Relaxed structures: FeTeCl7

Hydrostatic pressure was applied to FeTeCl7. The atoms and the lattice relaxed at each pressure.

FeTeCl7 (P1), spin-polarized, relaxed in r2SCAN+D3(BJ) (VASP):
18
Lattice="6.4423 0.0062 -0.0085 1.0807 8.2081 0.053 2.1497 0.4534 9.558" pbc="T T T"
Cl 4.309 5.128 0.148
Cl 5.556 1.781 0.933
Cl 7.582 6.567 1.53
Cl 1.953 3.18 2.465
Cl 4.389 7.724 3.057
Cl 5.171 4.099 3.767
Te 6.26 6.831 4.124
Cl 6.303 0.636 4.339
Fe 3.063 3.689 4.31
Cl 2.191 5.493 5.26
Cl 2.952 2.053 5.689
Cl 5.355 6.855 6.259
Cl 6.35 3.239 7.228
Cl 8.569 7.975 7.878
Cl 3.435 4.529 8.463
Cl 4.251 0.855 9.013
Te 5.373 3.561 9.304
Fe 9.662 8.652 9.585

FeTeCl7 (P1), spin-polarized, relaxed in rev-vdW-DF2 (VASP):
18
Lattice="6.4017 0.0025 -0.0121 1.0692 8.1885 0.0629 2.1305 0.4636 9.5186" pbc="T T T"
Fe 7.449 8.17 0.058
Cl 4.282 5.151 0.171
Cl 5.493 1.769 0.964
Cl 7.515 6.511 1.542
Cl 1.953 3.123 2.433
Cl 4.312 7.723 3.032
Cl 5.178 4.101 3.726
Te 6.211 6.82 4.116
Cl 6.282 0.675 4.331
Fe 3.066 3.675 4.275
Cl 2.173 5.48 5.217
Cl 2.974 2.049 5.669
Cl 5.293 6.836 6.283
Cl 6.327 3.252 7.156
Cl 8.501 7.977 7.847
Cl 3.348 4.525 8.422
Cl 4.229 0.865 9.002
Te 5.327 3.558 9.265

FeTeCl7 (P1), at 2 GPa, spin-polarized, relaxed in r2SCAN+D3(BJ) (VASP):
18
Lattice="6.1915 0.0037 -0.026 1.0355 7.9281 0.0715 2.0393 0.4644 9.1992" pbc="T T T"
Cl 4.161 5.05 0.164
Cl 5.335 1.72 0.932
Cl 7.281 6.239 1.482
Cl 1.843 2.965 2.368
Cl 4.101 7.536 2.927
Cl 5.034 3.949 3.56
Te 5.975 6.646 3.997
Cl 6.061 0.73 4.205
Fe 2.962 3.528 4.174
Cl 2.11 5.347 5.081
Cl 2.887 1.93 5.579
Cl 5.08 6.628 6.134
Cl 6.122 3.201 6.853
Cl 8.168 7.712 7.494
Cl 3.173 4.43 8.109
Cl 4.141 0.811 8.676
Te 5.133 3.49 8.931
Fe 3.065 8.339 9.233

FeTeCl7 (P1), at 2 GPa, spin-polarized, relaxed in rev-vdW-DF2 (VASP):
18
Lattice="6.1624 0.002 -0.0242 1.0286 7.9105 0.0785 2.0322 0.471 9.1648" pbc="T T T"
Cl 4.142 5.07 0.192
Cl 5.286 1.711 0.965
Cl 7.24 6.193 1.49
Cl 1.843 2.931 2.343
Cl 4.046 7.528 2.907
Cl 5.047 3.949 3.531
Te 5.948 6.629 3.99
Fe 2.968 3.524 4.147
Cl 6.058 0.761 4.202
Cl 2.108 5.345 5.053
Cl 2.909 1.926 5.558
Cl 5.04 6.601 6.158
Cl 6.117 3.205 6.791
Cl 8.124 7.713 7.467
Cl 3.102 4.419 8.079
Cl 4.128 0.82 8.652
Te 5.105 3.483 8.898
Fe 9.202 8.329 9.199

FeTeCl7 (P1), at 4 GPa, spin-polarized, relaxed in r2SCAN+D3(BJ) (VASP):
18
Lattice="6.0466 -0.0004 -0.0289 1.006 7.7756 0.0822 1.986 0.4691 8.9942" pbc="T T T"
Cl 4.075 4.999 0.182
Cl 5.197 1.675 0.943
Cl 7.114 6.06 1.461
Cl 1.787 2.862 2.308
Cl 3.936 7.426 2.863
Cl 4.955 3.879 3.441
Te 5.814 6.541 3.925
Cl 5.926 0.776 4.134
Fe 2.907 3.45 4.092
Cl 2.066 5.274 4.968
Cl 2.851 1.869 5.504
Cl 4.931 6.489 6.063
Cl 5.998 3.171 6.647
Cl 7.946 7.564 7.287
Cl 3.028 4.362 7.921
Cl 4.081 0.795 8.488
Te 5.003 3.444 8.725
Fe 2.981 8.172 9.03

FeTeCl7 (P1), at 4 GPa, spin-polarized, relaxed in rev-vdW-DF2 (VASP):
18
Lattice="6.021 -0.0007 -0.0251 1.0015 7.7551 0.087 1.9831 0.4731 8.9612" pbc="T T T"
Cl 4.06 5.018 0.212
Cl 5.152 1.669 0.978
Cl 7.084 6.017 1.467
Cl 1.788 2.834 2.285
Cl 3.889 7.412 2.84
Cl 4.967 3.875 3.417
Te 5.796 6.518 3.915
Cl 5.93 0.803 4.132
Fe 2.912 3.444 4.07
Cl 2.071 5.273 4.946
Cl 2.872 1.859 5.482
Cl 4.901 6.457 6.085
Cl 5.997 3.167 6.585
Cl 7.91 7.562 7.262
Cl 2.962 4.346 7.895
Cl 4.071 0.802 8.459
Te 4.983 3.435 8.692
Fe 8.982 8.157 8.992

FeTeCl7 (P1), at 8 GPa, spin-polarized, relaxed in r2SCAN+D3(BJ) (VASP):
18
Lattice="5.8595 -0.0057 -0.0267 0.9681 7.5768 0.0901 1.9261 0.4673 8.7253" pbc="T T T"
Cl 3.966 4.929 0.211
Cl 5.007 1.616 0.968
Cl 1.048 5.839 1.46
Cl 1.725 2.741 2.223
Cl 3.733 7.267 2.776
Cl 4.85 3.791 3.292
Te 5.615 6.394 3.824
Cl 5.759 0.824 4.041
Fe 2.837 3.347 3.985
Cl 2.016 5.179 4.812
Cl 2.802 1.781 5.391
Cl 4.753 6.298 5.962
Cl 5.841 3.113 6.377
Cl 7.667 7.368 7.026
Cl 2.845 4.255 7.679
Cl 4.004 0.779 8.245
Te 4.846 3.376 8.452
Fe 2.877 7.954 8.765

FeTeCl7 (P1), at 8 GPa, spin-polarized, relaxed in rev-vdW-DF2 (VASP):
18
Lattice="5.837 -0.0057 -0.0205 0.9645 7.5533 0.0965 1.9278 0.4724 8.6912" pbc="T T T"
Cl 3.957 4.947 0.249
Cl 4.963 1.611 1.004
Cl 1.051 5.799 1.462
Cl 1.722 2.716 2.201
Cl 3.693 7.249 2.756
Cl 4.857 3.781 3.273
Te 5.602 6.366 3.815
Cl 5.77 0.845 4.037
Fe 2.837 3.34 3.964
Cl 2.028 5.18 4.795
Cl 2.828 1.768 5.368
Cl 4.731 6.262 5.988
Cl 5.847 3.106 6.313
Cl 7.639 7.365 7.004
Cl 2.785 4.237 7.657
Cl 3.997 0.79 8.213
Te 4.834 3.372 8.416
Fe 8.7 7.936 8.73
